Relaxed structures: Au4In2Sn3BiSb2

In Au4In2Sn3BiSb2, every In atom was replaced by Al or Cd. Each began in the structure of Au4In2Sn3BiSb2, and the atoms and the lattice relaxed within its symmetry.

Au4In2Sn3BiSb2 (I-42m), relaxed in MS1 (VASP):
{"group": "I-42m", "cell": {"a": 6.694, "c": 13.438}, "sites": [["Au", "8i", 0.2438, 0.2438, 0.6304], ["Bi", "2a", 0, 0, 0], ["In", "4d", 0, 0.5, 0.25], ["Sb", "4c", 0, 0.5, 0], ["Sn", "2b", 0, 0, 0.5], ["Sn", "4e", 0, 0, 0.249]]}

Au4In2Sn3BiSb2 (I-42m), relaxed in HSE06 (our DFT code):
{"group": "I-42m", "cell": {"a": 6.743, "c": 13.57}, "sites": [["Au", "8i", 0.244, 0.244, 0.6313], ["Bi", "2a", 0, 0, 0], ["In", "4d", 0, 0.5, 0.25], ["Sb", "4c", 0, 0.5, 0], ["Sn", "2b", 0, 0, 0.5], ["Sn", "4e", 0, 0, 0.2483]]}

Au4In2Sn3BiSb2 (I-42m), relaxed in LDA (SIESTA):
{"group": "I-42m", "cell": {"a": 6.668, "c": 13.422}, "sites": [["Au", "8i", 0.2434, 0.2434, 0.6319], ["Bi", "2a", 0, 0, 0], ["In", "4d", 0, 0.5, 0.25], ["Sb", "4c", 0, 0.5, 0], ["Sn", "2b", 0, 0, 0.5], ["Sn", "4e", 0, 0, 0.2477]]}

Au4Al2Sn3BiSb2 (I-42m), relaxed in PBEsol (our DFT code):
{"group": "I-42m", "cell": {"a": 6.572, "c": 13.315}, "sites": [["Al", "4d", 0, 0.5, 0.25], ["Au", "8i", 0.2464, 0.2464, 0.6426], ["Bi", "2a", 0, 0, 0], ["Sb", "4c", 0, 0.5, 0], ["Sn", "2b", 0, 0, 0.5], ["Sn", "4e", 0, 0, 0.2486]]}

Au4Al2Sn3BiSb2 (I-42m), relaxed in r2SCAN+SOC (our DFT code):
{"group": "I-42m", "cell": {"a": 6.606, "c": 13.415}, "sites": [["Al", "4d", 0, 0.5, 0.25], ["Au", "8i", 0.2455, 0.2455, 0.6461], ["Bi", "2a", 0, 0, 0], ["Sb", "4c", 0, 0.5, 0], ["Sn", "2b", 0, 0, 0.5], ["Sn", "4e", 0, 0, 0.2479]]}

Au4Al2Sn3BiSb2 (I-42m), relaxed in HSE06 (our DFT code):
{"group": "I-42m", "cell": {"a": 6.605, "c": 13.41}, "sites": [["Al", "4d", 0, 0.5, 0.25], ["Au", "8i", 0.2467, 0.2467, 0.643], ["Bi", "2a", 0, 0, 0], ["Sb", "4c", 0, 0.5, 0], ["Sn", "2b", 0, 0, 0.5], ["Sn", "4e", 0, 0, 0.2487]]}

Au4Al2Sn3BiSb2 (I-42m), relaxed in LDA (SIESTA):
{"group": "I-42m", "cell": {"a": 6.55, "c": 13.264}, "sites": [["Al", "4d", 0, 0.5, 0.25], ["Au", "8i", 0.2459, 0.2459, 0.642], ["Bi", "2a", 0, 0, 0], ["Sb", "4c", 0, 0.5, 0], ["Sn", "2b", 0, 0, 0.5], ["Sn", "4e", 0, 0, 0.2482]]}

Au4Cd2Sn3BiSb2 (I-42m), relaxed in PBEsol (our DFT code):
{"group": "I-42m", "cell": {"a": 6.655, "c": 13.319}, "sites": [["Au", "8i", 0.2432, 0.2432, 0.6304], ["Bi", "2a", 0, 0, 0], ["Cd", "4d", 0, 0.5, 0.25], ["Sb", "4c", 0, 0.5, 0], ["Sn", "2b", 0, 0, 0.5], ["Sn", "4e", 0, 0, 0.2483]]}

Au4Cd2Sn3BiSb2 (I-42m), relaxed in MS1 (VASP):
{"group": "I-42m", "cell": {"a": 6.659, "c": 13.294}, "sites": [["Au", "8i", 0.2432, 0.2432, 0.6285], ["Bi", "2a", 0, 0, 0], ["Cd", "4d", 0, 0.5, 0.25], ["Sb", "4c", 0, 0.5, 0], ["Sn", "2b", 0, 0, 0.5], ["Sn", "4e", 0, 0, 0.2492]]}

Au4Cd2Sn3BiSb2 (I-42m), relaxed in r2SCAN+SOC (our DFT code):
{"group": "I-42m", "cell": {"a": 6.7, "c": 13.413}, "sites": [["Au", "8i", 0.2411, 0.2411, 0.6316], ["Bi", "2a", 0, 0, 0], ["Cd", "4d", 0, 0.5, 0.25], ["Sb", "4c", 0, 0.5, 0], ["Sn", "2b", 0, 0, 0.5], ["Sn", "4e", 0, 0, 0.2475]]}

Au4Cd2Sn3BiSb2 (I-42m), relaxed in HSE06 (our DFT code):
{"group": "I-42m", "cell": {"a": 6.708, "c": 13.406}, "sites": [["Au", "8i", 0.2437, 0.2437, 0.6298], ["Bi", "2a", 0, 0, 0], ["Cd", "4d", 0, 0.5, 0.25], ["Sb", "4c", 0, 0.5, 0], ["Sn", "2b", 0, 0, 0.5], ["Sn", "4e", 0, 0, 0.2488]]}

Au4Cd2Sn3BiSb2 (I-42m), relaxed in LDA (SIESTA):
{"group": "I-42m", "cell": {"a": 6.623, "c": 13.264}, "sites": [["Au", "8i", 0.2435, 0.2435, 0.6318], ["Bi", "2a", 0, 0, 0], ["Cd", "4d", 0, 0.5, 0.25], ["Sb", "4c", 0, 0.5, 0], ["Sn", "2b", 0, 0, 0.5], ["Sn", "4e", 0, 0, 0.248]]}

Au4Al2Sn3BiSb2 (I-42m), held on the lattice of Au4In2Sn3BiSb2, relaxed in r2SCAN (our DFT code):
{"group": "I-42m", "cell": {"a": 6.747, "c": 13.578}, "sites": [["Al", "4d", 0, 0.5, 0.25], ["Au", "8i", 0.2469, 0.2469, 0.6484], ["Bi", "2a", 0, 0, 0], ["Sb", "4c", 0, 0.5, 0], ["Sn", "2b", 0, 0, 0.5], ["Sn", "4e", 0, 0, 0.2488]]}

Au4Al2Sn3BiSb2 (I-42m), held on the lattice of Au4In2Sn3BiSb2, relaxed in PBEsol (our DFT code):
{"group": "I-42m", "cell": {"a": 6.695, "c": 13.473}, "sites": [["Al", "4d", 0, 0.5, 0.25], ["Au", "8i", 0.2471, 0.2471, 0.644], ["Bi", "2a", 0, 0, 0], ["Sb", "4c", 0, 0.5, 0], ["Sn", "2b", 0, 0, 0.5], ["Sn", "4e", 0, 0, 0.2492]]}

Au4Al2Sn3BiSb2 (I-42m), held on the lattice of Au4In2Sn3BiSb2, relaxed in r2SCAN+SOC (our DFT code):
{"group": "I-42m", "cell": {"a": 6.743, "c": 13.544}, "sites": [["Al", "4d", 0, 0.5, 0.25], ["Au", "8i", 0.2463, 0.2463, 0.6488], ["Bi", "2a", 0, 0, 0], ["Sb", "4c", 0, 0.5, 0], ["Sn", "2b", 0, 0, 0.5], ["Sn", "4e", 0, 0, 0.2487]]}

Au4Al2Sn3BiSb2 (I-42m), held on the lattice of Au4In2Sn3BiSb2, relaxed in HSE06 (our DFT code):
{"group": "I-42m", "cell": {"a": 6.743, "c": 13.57}, "sites": [["Al", "4d", 0, 0.5, 0.25], ["Au", "8i", 0.2473, 0.2473, 0.6446], ["Bi", "2a", 0, 0, 0], ["Sb", "4c", 0, 0.5, 0], ["Sn", "2b", 0, 0, 0.5], ["Sn", "4e", 0, 0, 0.2492]]}

Au4Al2Sn3BiSb2 (I-42m), held on the lattice of Au4In2Sn3BiSb2, relaxed in LDA (SIESTA):
{"group": "I-42m", "cell": {"a": 6.668, "c": 13.422}, "sites": [["Al", "4d", 0, 0.5, 0.25], ["Au", "8i", 0.2465, 0.2465, 0.6432], ["Bi", "2a", 0, 0, 0], ["Sb", "4c", 0, 0.5, 0], ["Sn", "2b", 0, 0, 0.5], ["Sn", "4e", 0, 0, 0.2487]]}
